Relaxed structures: Al2PAs

Films of Al2PAs with (11-20) faces were cut to different thicknesses. Each has the bulk's composition, and bare surfaces. Indices refer to the conventional cell of the ordered crystal (R3m). On the cubic axes of the simpler crystal in which P and As aren't told apart, (11-20) is of the type {110}. The in-plane lattice was held at the bulk's, and all atoms relaxed.

The (11-20) surface of Al2PAs (R3m), 3.9 Å film, relaxed in PBEsol (Quantum ESPRESSO):
16
Lattice="13.0693 -0.0001 0 -1.188 6.7207 0 0 0 14.9711" pbc="T T F"
As -0.478 3.542 6.198
As 8.99 5.301 6.2
P 6.62 0.24 6.387
P 3.092 1.849 6.385
Al 1.718 3.521 7.245
Al 11.192 5.241 7.244
Al 8.774 0.255 7.273
Al 5.242 1.893 7.272
Al 2.312 0.161 7.727
Al 11.786 1.881 7.727
Al 8.18 3.615 7.698
Al 4.648 5.253 7.699
P 6.026 3.601 8.585
P 2.498 5.209 8.586
As 0.115 0.182 8.774
As 9.584 1.941 8.771

The (11-20) surface of Al2PAs (R3m), 5.9 Å film, relaxed in PBEsol (Quantum ESPRESSO):
24
Lattice="13.0693 -0.0001 0 -1.188 6.7207 0 0 0 16.9423" pbc="T T F"
As -0.554 3.325 6.215
As 8.851 5.001 6.218
P 6.488 0.01 6.371
P 3.016 1.694 6.368
Al 11.188 5.255 6.847
Al 8.748 0.222 6.871
Al 5.258 1.908 6.929
Al 1.76 3.584 6.909
As 0.115 0.181 8.471
Al 2.562 0.635 8.471
As 9.577 1.885 8.471
Al 12.019 2.364 8.471
P 5.998 3.551 8.471
Al 8.346 4.033 8.471
P 2.483 5.214 8.471
Al 4.837 5.666 8.471
Al 5.258 1.908 10.013
Al 1.76 3.584 10.033
Al 8.748 0.222 10.071
Al 11.188 5.255 10.095
P 6.488 0.01 10.572
P 3.016 1.694 10.574
As -0.554 3.325 10.727
As 8.851 5.001 10.724

The (11-20) surface of Al2PAs (R3m), 7.9 Å film, relaxed in PBEsol (Quantum ESPRESSO):
32
Lattice="13.0693 -0.0001 0 -1.188 6.7207 0 0 0 18.9134" pbc="T T F"
As -0.542 3.334 6.172
As 8.851 5.003 6.17
P 6.479 0.007 6.378
P 3.017 1.696 6.381
Al 11.157 5.182 6.948
Al 8.722 0.153 6.975
Al 1.725 3.525 7.043
Al 5.23 1.854 7.066
Al 11.961 2.255 8.306
Al 8.309 3.936 8.321
Al 2.514 0.547 8.372
Al 4.807 5.59 8.383
As 0.087 0.118 8.521
As 9.541 1.82 8.521
P 5.975 3.502 8.542
P 2.465 5.163 8.543
P 6.569 0.142 10.372
P 3.059 1.802 10.37
As -0.507 3.478 10.392
As 8.947 5.18 10.393
Al 5.401 2.229 10.53
Al 1.92 3.907 10.541
Al 8.903 0.576 10.593
Al 11.367 5.615 10.607
Al 4.636 5.214 11.848
Al 2.319 0.165 11.87
Al 8.128 3.513 11.939
Al 11.751 1.822 11.965
P 5.885 3.368 12.535
P 2.423 5.056 12.532
As 9.445 1.643 12.744
As -1.136 6.694 12.741

The (11-20) surface of Al2PAs (R3m), 9.9 Å film, relaxed in PBEsol (Quantum ESPRESSO):
40
Lattice="13.0693 -0.0001 0 -1.188 6.7207 0 0 0 20.8846" pbc="T T F"
As -0.554 3.294 6.189
As 8.83 4.954 6.182
P 2.998 1.665 6.415
P 5.266 6.689 6.408
Al 8.708 0.121 6.933
Al 11.146 5.157 6.903
Al 1.715 3.508 7.03
Al 5.216 1.829 7.056
Al 11.957 2.24 8.348
As 0.087 0.11 8.439
Al 2.512 0.54 8.433
As 9.537 1.807 8.442
Al 8.299 3.916 8.358
Al 4.801 5.579 8.441
P 5.968 3.492 8.512
P 2.462 5.159 8.512
P 6.532 0.081 10.442
Al 8.878 0.527 10.442
P 3.045 1.753 10.442
Al 5.398 2.198 10.442
As -0.522 3.425 10.442
Al 1.91 3.875 10.442
As 8.904 5.111 10.442
Al 11.328 5.563 10.442
As 0.087 0.11 12.445
As 9.537 1.807 12.443
P 5.968 3.492 12.373
P 2.462 5.159 12.372
Al 4.801 5.579 12.443
Al 2.512 0.54 12.451
Al 11.957 2.24 12.537
Al 8.299 3.916 12.526
Al 5.216 1.829 13.829
Al 1.715 3.508 13.854
Al 8.708 0.121 13.951
Al 11.146 5.157 13.982
P 2.998 1.665 14.469
P 5.266 6.689 14.477
As -0.554 3.294 14.695
As 8.83 4.954 14.703
